Relaxed structures: GaAl2PSb2

In GaAl2PSb2, one P atom in 6 was replaced by S, Ge or Se. All runs used one cell of 36 atoms, in which the atoms and the lattice relaxed.

GaAl2PSb2 (Cm), relaxed in r2SCAN:
{"group": "Cm", "cell": {"a": 13.892, "b": 4.187, "c": 5.92, "beta": 115.19}, "sites": [["Al", "2a", 0.1668, 0.5, 0.6327], ["Al", "2a", 0.3199, 0, 0.3379], ["Ga", "2a", 0.013, 0, 0.0295], ["P", "2a", 0.1661, 0, 0.4185], ["Sb", "2a", 0.0022, 0.5, 0.7519], ["Sb", "2a", 0.3319, 0.5, 0.0794]]}

S substituting for P in GaAl2PSb2 (Cm), 1 in 6, relaxed in r2SCAN:
36
Lattice="-4.416 -6.332 -5.344 4.416 -6.332 5.344 -5.0204 0 10.6661" pbc="T T T"
Ga -4.372 -6.332 -5.277
S -3.155 -6.332 -3.088
Ga -6.815 -6.332 0.141
Ga 0.106 -8.435 0.165
Ga 0.106 -4.229 0.165
Sb -2.532 -8.433 0.419
Sb -2.532 -4.231 0.419
Al -3.347 -6.332 1.803
P 1.257 -8.425 2.239
P -5.681 -6.332 2.228
P 1.257 -4.239 2.239
Al 0.731 -10.478 3.376
Al -6.184 -8.44 3.351
Al 0.73 -6.332 3.363
Al -6.184 -4.224 3.351
Al 0.731 -2.186 3.376
Sb -1.852 -10.554 4.007
Sb -1.853 -6.332 4.018
Sb -1.852 -2.11 4.007
Ga -2.401 -8.438 5.495
Ga -2.401 -4.226 5.495
Sb -5.057 -8.447 5.765
Sb 1.851 -6.332 5.785
Sb -5.057 -4.217 5.765
Al 1.065 -8.458 7.14
Al -5.833 -6.332 7.136
Al 1.065 -4.206 7.14
P -1.264 -8.443 7.58
P -1.264 -4.221 7.58
Al -1.784 -6.332 8.691
Sb -4.348 -10.533 9.353
Sb -4.371 -6.332 9.355
Sb -4.348 -2.131 9.353
Sb -0.625 -6.332 11.093
Al -1.431 -8.431 12.479
Al -1.431 -4.233 12.479

S substituting for P in GaAl2PSb2 (Cm), 1 in 6, relaxed in PBEsol:
36
Lattice="-4.4002 -6.3193 -5.3209 4.4002 -6.3193 5.3209 -5.0021 0 10.6199" pbc="T T T"
Ga -4.35 -6.319 -5.248
S -3.154 -6.319 -3.076
Ga -6.788 -6.319 0.14
Ga 0.108 -8.417 0.166
Ga 0.108 -4.221 0.166
Sb -2.519 -8.413 0.415
Sb -2.519 -4.226 0.415
Al -3.338 -6.319 1.798
P 1.249 -8.408 2.233
P -5.665 -6.319 2.221
P 1.249 -4.231 2.233
Al -6.158 -8.423 3.331
Al 0.733 -6.319 3.347
Al -6.158 -4.215 3.331
Al 0.729 -10.464 3.355
Al 0.729 -2.175 3.355
Sb -1.848 -10.532 3.99
Sb -1.844 -6.319 4.004
Sb -1.848 -2.107 3.99
Ga -2.39 -8.421 5.471
Ga -2.39 -4.218 5.471
Sb -5.035 -8.432 5.739
Sb -5.035 -4.207 5.739
Sb 1.849 -6.319 5.763
Al 1.057 -8.444 7.106
Al -5.816 -6.319 7.103
Al 1.057 -4.195 7.106
P -1.265 -8.427 7.55
P -1.265 -4.212 7.55
Al -1.775 -6.319 8.648
Sb -4.33 -10.511 9.316
Sb -4.356 -6.319 9.315
Sb -4.33 -2.128 9.316
Sb -0.62 -6.319 11.044
Al -1.427 -8.412 12.427
Al -1.427 -4.227 12.427

S substituting for P in GaAl2PSb2 (Cm), 1 in 6, relaxed in HSE06:
36
Lattice="-4.4252 -6.3435 -5.3379 4.4252 -6.3435 5.3379 -5.0027 0 10.6307" pbc="T T T"
Ga -4.384 -6.343 -5.26
S -3.161 -6.343 -3.089
Ga -6.808 -6.343 0.126
Ga 0.102 -8.45 0.166
Ga 0.102 -4.237 0.166
Sb -2.54 -8.449 0.411
Sb -2.54 -4.238 0.411
Al -3.343 -6.343 1.792
P 1.264 -8.432 2.237
P -5.676 -6.343 2.218
P 1.264 -4.255 2.237
Al -6.181 -8.455 3.338
Al -6.181 -4.232 3.338
Al 0.745 -10.492 3.356
Al 0.735 -6.343 3.354
Al 0.745 -2.195 3.356
Sb -1.835 -10.572 3.99
Sb -1.844 -6.343 4.001
Sb -1.835 -2.115 3.99
Ga -2.393 -8.455 5.474
Ga -2.393 -4.232 5.474
Sb -5.053 -8.46 5.746
Sb -5.053 -4.227 5.746
Sb 1.852 -6.343 5.776
Al 1.079 -8.474 7.125
Al -5.825 -6.343 7.112
Al 1.079 -4.212 7.125
P -1.251 -8.459 7.562
P -1.251 -4.228 7.562
Al -1.768 -6.343 8.671
Sb -4.334 -10.555 9.323
Sb -4.354 -6.343 9.322
Sb -4.334 -2.132 9.323
Sb -0.604 -6.343 11.065
Al -1.409 -8.446 12.445
Al -1.409 -4.241 12.445

Ge substituting for P in GaAl2PSb2 (Cm), 1 in 6, relaxed in r2SCAN:
36
Lattice="-4.4134 -6.2556 -5.3879 4.4134 -6.2556 5.3879 -5.1032 0 10.8247" pbc="T T T"
Ga -4.308 -6.256 -5.224
Ge -3.18 -6.256 -3.092
Ga 0.094 -8.348 0.161
Ga -6.846 -6.256 0.194
Ga 0.094 -4.163 0.161
Sb -2.548 -8.365 0.455
Sb -2.548 -4.146 0.455
Al -3.373 -6.256 1.836
P 1.244 -8.315 2.251
P -5.715 -6.256 2.284
P 1.244 -4.197 2.251
Al 0.714 -10.382 3.424
Al 0.698 -6.256 3.399
Al 0.714 -2.13 3.424
Sb -1.877 -10.418 4.088
Sb -1.892 -6.256 4.068
Sb -1.877 -2.094 4.088
Ga -2.456 -8.344 5.58
Ga -2.456 -4.167 5.58
Sb -5.085 -8.334 5.826
Sb 1.859 -6.256 5.8
Sb -5.085 -4.177 5.826
Al -5.899 -6.256 7.247
Al 1.049 -8.323 7.255
Al 1.049 -4.189 7.255
P -1.303 -8.335 7.668
P -1.303 -4.176 7.668
Al -1.85 -10.423 8.82
Al -1.83 -6.256 8.836
Al -1.85 -2.088 8.82
Sb -4.451 -10.428 9.449
Sb -4.451 -2.084 9.449
Sb -4.417 -6.256 9.481
Sb -0.666 -6.256 11.237
Al -1.521 -8.355 12.623
Al -1.521 -4.156 12.623

Ge substituting for P in GaAl2PSb2 (Cm), 1 in 6, relaxed in PBEsol:
36
Lattice="-4.3971 -6.2347 -5.371 4.3971 -6.2347 5.371 -5.0902 0 10.7955" pbc="T T T"
Ga -4.289 -6.235 -5.209
Ge -3.175 -6.235 -3.075
Ga 0.095 -8.321 0.159
Ga -6.819 -6.235 0.199
Ga 0.095 -4.148 0.159
Sb -2.537 -8.34 0.454
Sb -2.537 -4.129 0.454
Al -3.365 -6.235 1.83
P 1.234 -8.285 2.243
P 1.234 -4.184 2.243
P -5.7 -6.235 2.284
Al 0.711 -10.34 3.415
Al 0.693 -6.235 3.386
Al 0.711 -2.13 3.415
Sb -1.871 -10.383 4.079
Sb -1.889 -6.235 4.056
Sb -1.871 -2.087 4.079
Ga -2.447 -8.315 5.566
Ga -2.447 -4.154 5.566
Sb -5.066 -8.303 5.808
Sb 1.856 -6.235 5.778
Sb -5.066 -4.166 5.808
Al 1.041 -8.291 7.237
Al -5.886 -6.235 7.23
Al 1.041 -4.178 7.237
P -1.305 -8.306 7.649
P -1.305 -4.163 7.649
Al -1.847 -10.388 8.794
Al -1.825 -6.235 8.812
Al -1.847 -2.082 8.794
Sb -4.441 -10.394 9.421
Sb -4.441 -2.076 9.421
Sb -4.406 -6.235 9.456
Sb -0.661 -6.235 11.205
Al -1.523 -8.33 12.584
Al -1.523 -4.14 12.584

Ge substituting for P in GaAl2PSb2 (Cm), 1 in 6, relaxed in HSE06:
36
Lattice="-4.4238 -6.2518 -5.3944 4.4238 -6.2518 5.3944 -5.0862 0 10.8141" pbc="T T T"
Ga -4.329 -6.252 -5.231
Ge -3.186 -6.252 -3.104
Ga 0.094 -8.346 0.166
Ga -6.85 -6.252 0.187
Ga 0.094 -4.157 0.166
Sb -2.548 -8.361 0.45
Sb -2.548 -4.143 0.45
Al -3.372 -6.252 1.829
P 1.248 -8.309 2.254
P -5.711 -6.252 2.276
P 1.248 -4.195 2.254
Al 0.722 -10.369 3.433
Al 0.699 -6.252 3.401
Al 0.722 -2.135 3.433
Sb -1.872 -10.414 4.077
Sb -1.889 -6.252 4.051
Sb -1.872 -2.089 4.077
Ga -2.444 -8.336 5.576
Ga -2.444 -4.168 5.576
Sb -5.077 -8.329 5.813
Sb 1.861 -6.252 5.794
Sb -5.077 -4.175 5.813
Al -5.877 -6.252 7.249
Al 1.063 -8.316 7.256
Al 1.063 -4.188 7.256
P -1.289 -8.331 7.667
P -1.289 -4.173 7.667
Al -1.836 -10.419 8.819
Al -1.81 -6.252 8.84
Al -1.836 -2.084 8.819
Sb -4.438 -10.42 9.428
Sb -4.438 -2.084 9.428
Sb -4.396 -6.252 9.47
Sb -0.646 -6.252 11.236
Al -1.5 -8.351 12.618
Al -1.5 -4.152 12.618

Se substituting for P in GaAl2PSb2 (Cm), 1 in 6, relaxed in r2SCAN:
36
Lattice="-4.4269 -6.3521 -5.3563 4.4269 -6.3521 5.3563 -5.0335 0 10.6913" pbc="T T T"
Se -3.179 -6.352 -3.095
Ga 0.101 -8.466 0.161
Ga -6.823 -6.352 0.153
Ga 0.101 -4.238 0.161
Sb -2.537 -8.47 0.443
Sb -2.537 -4.235 0.443
Al -3.361 -6.352 1.808
P 1.263 -8.43 2.237
P -5.693 -6.352 2.24
P 1.263 -4.275 2.237
Al -6.2 -8.468 3.349
Al -6.2 -4.236 3.349
Al 0.712 -10.432 3.431
Al 0.716 -6.352 3.367
Al 0.712 -2.273 3.431
Sb -1.867 -10.584 4.033
Sb -1.868 -6.352 4.028
Sb -1.867 -2.12 4.033
Ga -9.454 -6.352 5.332
Ga -2.408 -8.464 5.51
Ga -2.408 -4.24 5.51
Sb -5.061 -8.483 5.761
Sb 1.836 -6.352 5.79
Sb -5.061 -4.221 5.761
Al -5.758 -6.352 7.135
Al 1.068 -8.477 7.17
Al 1.068 -4.227 7.17
P -1.267 -8.468 7.598
P -1.267 -4.237 7.598
Al -1.772 -6.352 8.718
Sb -4.362 -10.557 9.356
Sb -4.36 -6.352 9.39
Sb -4.362 -2.147 9.356
Sb -0.617 -6.352 11.124
Al -1.433 -8.462 12.497
Al -1.433 -4.242 12.497

Se substituting for P in GaAl2PSb2 (Cm), 1 in 6, relaxed in PBEsol:
36
Lattice="-4.4115 -6.3376 -5.3353 4.4115 -6.3376 5.3353 -5.0156 0 10.6491" pbc="T T T"
Se -3.176 -6.338 -3.083
Ga 0.103 -8.446 0.161
Ga -6.796 -6.338 0.153
Ga 0.103 -4.229 0.161
Sb -2.525 -8.448 0.442
Sb -2.525 -4.227 0.442
Al -3.352 -6.338 1.803
P 1.256 -8.409 2.229
P -5.679 -6.338 2.234
P 1.256 -4.266 2.229
Al -6.175 -8.449 3.331
Al -6.175 -4.226 3.331
Al 0.711 -10.412 3.414
Al 0.716 -6.338 3.352
Al 0.711 -2.264 3.414
Sb -1.864 -10.56 4.019
Sb -1.861 -6.338 4.014
Sb -1.864 -2.115 4.019
Ga -9.416 -6.338 5.315
Ga -2.397 -8.445 5.488
Ga -2.397 -4.23 5.488
Sb -5.04 -8.466 5.736
Sb -5.04 -4.209 5.736
Sb 1.832 -6.338 5.768
Al 1.061 -8.459 7.14
Al -5.74 -6.338 7.105
Al 1.061 -4.216 7.14
P -1.268 -8.448 7.57
P -1.268 -4.227 7.57
Al -1.764 -6.338 8.68
Sb -4.345 -10.531 9.321
Sb -4.345 -2.144 9.321
Sb -4.344 -6.338 9.356
Sb -0.61 -6.338 11.078
Al -1.428 -8.441 12.448
Al -1.428 -4.234 12.448

Se substituting for P in GaAl2PSb2 (Cm), 1 in 6, relaxed in HSE06:
36
Lattice="-4.4366 -6.3558 -5.3564 4.4366 -6.3558 5.3564 -5.0146 0 10.6668" pbc="T T T"
Ga -4.432 -6.356 -5.349
Se -3.185 -6.356 -3.098
Ga -6.82 -6.356 0.137
Ga 0.098 -8.471 0.163
Ga 0.098 -4.24 0.163
Sb -2.545 -8.475 0.435
Sb -2.545 -4.236 0.435
Al -3.356 -6.356 1.799
P 1.269 -8.429 2.235
P -5.689 -6.356 2.228
P 1.269 -4.282 2.235
Al -6.194 -8.473 3.341
Al -6.194 -4.239 3.341
Al 0.727 -10.436 3.417
Al 0.721 -6.356 3.362
Al 0.727 -2.276 3.417
Sb -1.85 -10.59 4.019
Sb -1.859 -6.356 4.013
Sb -1.85 -2.122 4.019
Ga -2.399 -8.471 5.495
Ga -2.399 -4.241 5.495
Sb -5.056 -8.486 5.747
Sb -5.056 -4.226 5.747
Sb 1.838 -6.356 5.784
Al -5.748 -6.356 7.119
Al 1.084 -8.483 7.163
Al 1.084 -4.228 7.163
P -1.253 -8.473 7.586
P -1.253 -4.239 7.586
Al -1.757 -6.356 8.709
Sb -4.346 -10.566 9.333
Sb -4.346 -2.146 9.333
Sb -4.343 -6.356 9.367
Sb -0.598 -6.356 11.107
Al -1.41 -8.467 12.477
Al -1.41 -4.244 12.477
